Relaxed structures: TiSi

A uniaxial stress strained TiSi along [001]. Positive strain is tensile. The atoms and the rest of the lattice relaxed, so that the only stress is the imposed one.

TiSi (Pnma), -1.5% uniaxial strain along [001], relaxed in PBE (VASP):
{"group": "Pnma", "cell": {"a": 6.562, "b": 3.655, "c": 4.932}, "sites": [["Si", "4c", 0.0431, 0.25, 0.6471], ["Ti", "4c", 0.1786, 0.25, 0.1304]]}

TiSi (Pnma), -0.75% uniaxial strain along [001], relaxed in PBE (VASP):
{"group": "Pnma", "cell": {"a": 6.546, "b": 3.651, "c": 4.969}, "sites": [["Si", "4c", 0.0436, 0.25, 0.6464], ["Ti", "4c", 0.1773, 0.25, 0.1296]]}

TiSi (Pnma), +0.75% uniaxial strain along [001], relaxed in PBE (VASP):
{"group": "Pnma", "cell": {"a": 6.52, "b": 3.642, "c": 5.045}, "sites": [["Si", "4c", 0.0446, 0.25, 0.6452], ["Ti", "4c", 0.1751, 0.25, 0.128]]}

TiSi (Pnma), +1.5% uniaxial strain along [001], relaxed in PBE (VASP):
{"group": "Pnma", "cell": {"a": 6.508, "b": 3.637, "c": 5.082}, "sites": [["Si", "4c", 0.0449, 0.25, 0.6447], ["Ti", "4c", 0.174, 0.25, 0.1272]]}

TiSi (Pnma), +1.5% uniaxial strain along [001], other dimensions held, relaxed in PBE (VASP):
{"group": "Pnma", "cell": {"a": 6.532, "b": 3.647, "c": 5.082}, "sites": [["Si", "4c", 0.0448, 0.25, 0.6449], ["Ti", "4c", 0.1745, 0.25, 0.1275]]}
